Relaxed structures: Pd6BBi2

Films of Pd6BBi2 with (111) faces were cut to different thicknesses. Each has the bulk's composition, and bare surfaces. Indices refer to the conventional cell of the ordered crystal (Fm-3m). The in-plane lattice was held at the bulk's, and all atoms relaxed.

The (111) surface of Pd6BBi2 (Fm-3m), 4.8 Å film, relaxed in r2SCAN (VASP):
9
Lattice="5.957 0 0 -2.9785 5.159 0 0 0 15.4347" pbc="T T F"
Bi 0 0 6.391
Pd 2.979 0.041 6.589
Pd 1.524 2.559 6.589
Pd 4.433 2.559 6.589
B 0 3.439 7.717
Pd 0 1.679 8.846
Pd -1.524 4.319 8.846
Pd 1.524 4.319 8.846
Bi 2.979 1.72 9.043

The (111) surface of Pd6BBi2 (Fm-3m), 4.8 Å film, relaxed in PBEsol (VASP):
9
Lattice="5.9001 0 0 -2.95 5.1096 0 0 0 15.4347" pbc="T T F"
Bi 0 0 6.378
Pd 2.95 0.054 6.599
Pd 1.521 2.528 6.599
Pd 4.379 2.528 6.599
B 0 3.406 7.717
Pd 0 1.65 8.835
Pd -1.521 4.285 8.835
Pd 1.521 4.285 8.835
Bi 2.95 1.703 9.056

The (111) surface of Pd6BBi2 (Fm-3m), 9.6 Å film, relaxed in r2SCAN (VASP):
18
Lattice="5.957 0 0 -2.9785 5.159 0 0 0 20.2521" pbc="T T F"
Bi 0 0 6.333
Pd 2.979 0.003 6.583
Pd 1.492 2.578 6.583
Pd 4.465 2.578 6.583
B 0 3.439 7.742
Pd 0 1.665 8.916
Bi 2.979 1.72 8.91
Pd -1.536 4.326 8.916
Pd 1.536 4.326 8.916
Pd 1.442 0.833 11.336
Pd 4.515 0.833 11.336
Bi 0 3.439 11.342
Pd 2.979 3.494 11.336
B 2.979 1.72 12.51
Pd -1.486 2.581 13.669
Pd 1.486 2.581 13.669
Pd 0 5.156 13.669
Bi 0 0 13.919

The (111) surface of Pd6BBi2 (Fm-3m), 9.6 Å film, relaxed in PBEsol (VASP):
18
Lattice="5.9001 0 0 -2.95 5.1096 0 0 0 20.2521" pbc="T T F"
Bi 0 0 6.367
Pd 2.95 0.011 6.608
Pd 1.485 2.549 6.608
Pd 4.415 2.549 6.608
B 0 3.406 7.765
Pd 0 1.643 8.933
Bi 2.95 1.703 8.925
Pd -1.527 4.288 8.933
Pd 1.527 4.288 8.933
Pd 1.423 0.822 11.319
Pd 4.477 0.822 11.319
Bi 0 3.406 11.327
Pd 2.95 3.467 11.319
B 2.95 1.703 12.487
Pd -1.465 2.56 13.644
Pd 1.465 2.56 13.644
Pd 0 5.098 13.644
Bi 0 0 13.885

The (111) surface of Pd6BBi2 (Fm-3m), 14.5 Å film, relaxed in r2SCAN (VASP):
27
Lattice="5.957 0 0 -2.9785 5.159 0 0 0 25.0695" pbc="T T F"
Bi 0 0 6.25
Pd 2.979 0.005 6.575
Pd 1.494 2.577 6.575
Pd 4.463 2.577 6.575
B 0 3.439 7.732
Pd 0 1.659 8.905
Bi 2.979 1.72 8.888
Pd -1.542 4.33 8.905
Pd 1.542 4.33 8.905
Pd 1.473 0.851 11.334
Pd 4.484 0.851 11.334
Bi 0 3.439 11.27
Pd 2.979 3.458 11.334
B 2.979 1.72 12.535
Pd -1.473 2.589 13.735
Pd 1.473 2.589 13.735
Pd 0 5.14 13.735
Bi 0 0 13.799
Bi 2.979 1.72 16.181
Pd 0 1.781 16.164
Pd -1.436 4.269 16.164
Pd 1.436 4.269 16.164
B 0 0 17.338
Pd 1.494 0.862 18.495
Pd 4.463 0.862 18.495
Pd 2.979 3.434 18.495
Bi 0 3.439 18.819

The (111) surface of Pd6BBi2 (Fm-3m), 14.5 Å film, relaxed in PBEsol (VASP):
27
Lattice="5.9001 0 0 -2.95 5.1096 0 0 0 25.0695" pbc="T T F"
Bi 0 0 6.306
Pd 2.95 0.012 6.625
Pd 1.485 2.549 6.625
Pd 4.415 2.549 6.625
B 0 3.406 7.784
Pd 0 1.635 8.946
Bi 2.95 1.703 8.929
Pd -1.534 4.292 8.946
Pd 1.534 4.292 8.946
Pd 1.452 0.838 11.339
Pd 4.449 0.838 11.339
Bi 0 3.406 11.289
Pd 2.95 3.434 11.339
B 2.95 1.703 12.535
Pd -1.452 2.568 13.731
Pd 1.452 2.568 13.731
Pd 0 5.083 13.731
Bi 0 0 13.781
Bi 2.95 1.703 16.141
Pd 0 1.771 16.124
Pd -1.416 4.224 16.124
Pd 1.416 4.224 16.124
B 0 0 17.285
Pd 1.485 0.857 18.445
Pd 4.415 0.857 18.445
Pd 2.95 3.395 18.445
Bi 0 3.406 18.763

The (111) surface of Pd6BBi2 (Fm-3m), 19.3 Å film, relaxed in r2SCAN (VASP):
36
Lattice="5.957 0 0 -2.9785 5.159 0 0 0 29.8869" pbc="T T F"
Bi 0 0 6.224
Pd 2.979 0.002 6.563
Pd 1.491 2.579 6.563
Pd 4.466 2.579 6.563
B 0 3.439 7.72
Pd 0 1.662 8.902
Bi 2.979 1.72 8.856
Pd -1.539 4.328 8.902
Pd 1.539 4.328 8.902
Pd 1.476 0.852 11.325
Pd 4.481 0.852 11.325
Bi 0 3.439 11.258
Pd 2.979 3.455 11.325
B 2.979 1.72 12.527
Bi 0 0 13.746
Pd -1.473 2.589 13.734
Pd 1.473 2.589 13.734
Pd 0 5.14 13.734
Bi 2.979 1.72 16.141
Pd 0 1.738 16.153
Pd -1.473 4.29 16.153
Pd 1.473 4.29 16.153
B 0 0 17.36
Pd 1.503 0.868 18.562
Pd 4.454 0.868 18.562
Bi 0 3.439 18.629
Pd 2.979 3.424 18.562
Bi 0 0 21.031
Pd 2.979 0.058 20.985
Pd 1.539 2.551 20.985
Pd 4.418 2.551 20.985
B 0 3.439 22.167
Pd 0 1.718 23.324
Pd -1.491 4.3 23.324
Pd 1.491 4.3 23.324
Bi 2.979 1.72 23.663

The (111) surface of Pd6BBi2 (Fm-3m), 19.3 Å film, relaxed in PBEsol (VASP):
36
Lattice="5.9001 0 0 -2.95 5.1096 0 0 0 29.8869" pbc="T T F"
Bi 0 0 6.323
Pd 2.95 0.01 6.628
Pd 1.484 2.55 6.628
Pd 4.416 2.55 6.628
B 0 3.406 7.787
Bi 2.95 1.703 8.924
Pd 0 1.638 8.956
Pd -1.531 4.291 8.956
Pd 1.531 4.291 8.956
Pd 1.455 0.84 11.344
Pd 4.445 0.84 11.344
Bi 0 3.406 11.302
Pd 2.95 3.429 11.344
B 2.95 1.703 12.551
Bi 0 0 13.754
Pd -1.451 2.569 13.751
Pd 1.451 2.569 13.751
Pd 0 5.082 13.751
Pd 0 1.731 16.136
Bi 2.95 1.703 16.133
Pd -1.451 4.244 16.136
Pd 1.451 4.244 16.136
B 0 0 17.336
Pd 1.495 0.863 18.542
Pd 4.405 0.863 18.542
Pd 2.95 3.384 18.542
Bi 0 3.406 18.584
Pd 2.95 0.065 20.931
Pd 1.531 2.522 20.931
Pd 4.369 2.522 20.931
Bi 0 0 20.963
B 0 3.406 22.1
Pd 0 1.693 23.258
Pd -1.484 4.263 23.258
Pd 1.484 4.263 23.258
Bi 2.95 1.703 23.563
